Computed properties of NbCo4Ga (F-43m)

NbCo4Ga was built from NbCo4Al (F-43m) by replacing Al by Ga.

Method
PBEsol: plane-wave DFT, gave the structure
HSE06: hybrid DFT, relaxed for itself
PET-OMat-S: machine-learned potential, relaxed for itself
r2SCAN: meta-GGA DFT, relaxed for itself

Computing times, on virtual CPUs of a shared AMD EPYC server
Method | k-points | One run
PBEsol | 11×11×11 | 23 s on 1 CPU
r2SCAN | 11×11×11 | 26 s on 1 CPU
HSE06 | 9×9×9 | 64 s on 8 CPUs
PET-OMat-S | n/a | under 1 s on 1 CPU
PBEsol+DMFT (w2dynamics) | 16×16×16 | not given
One run is the wall time to compute the 6-atom cell from scratch, at fixed geometry with those k-points, plus any analysis of its bands, orbitals and charges, which differs between methods. DMFT's k-points and times are for primitive cells, which can have fewer atoms, and one run covers its bands and all the iterations of its loop.

The properties listed below are for a state with no moment on Co. HSE06 tends to make a metal's bands too wide and its moments too large, so a GGA is often nearer to measurement. The density of states is a broadened average over interpolated bands, and can be 20% or more from the value at the Fermi level itself.

Properties
Property | PBEsol | HSE06 | PET-OMat-S | r2SCAN
Formation energy (eV/atom) | −0.187 | 0.361 | −0.144 | 0.015
Volume per atom (Å³) | 11.76 | 11.72 | 12.22 | 11.87
Bulk modulus (GPa) | 243 | 244 | 198 | 240
Density of states at E_F (states/eV per atom) | 1.16 | 0.56 | n/a | 1.08
Shear modulus (GPa) | 93 | 90 | 61 | 91
Debye temperature from elasticity (K) | 461 | 454 | 378 | 458
Highest phonon at Γ (cm⁻¹) | 413 | 398 | 386 | 403

It has no band gap in PBEsol, and the states at the Fermi level are mainly Co d. It has none in HSE06 either. Dynamical mean-field theory (PBEsol+DMFT in w2dynamics; U = 7.3 eV and J = 0.88 eV on Co d; U = 3 eV and J = 0.48 eV on Nb d) describes the paramagnet at 600 K. Such results depend on U and J. The paramagnet is a Fermi liquid. It has a mass enhancement of 1.5 and no large unscreened d moment.

Stability
At 0 K, PBEsol finds it unstable, with imaginary vibration at the zone centre (down to 59i cm⁻¹).

Structure
The crystal is cubic (F-43m). Its primitive cell in extended XYZ format, in Å:
6
Lattice="3.28 -2.3193 -2.3193 0 0 -4.6387 3.28 2.3193 -2.3193" pbc="T T T"
Ga 4.92 0 -6.958
Co 2.467 0 -5.789
Co 4.094 1.15 -4.639
Co 2.467 0 -3.488
Co 4.094 -1.15 -4.639
Nb 0 0 0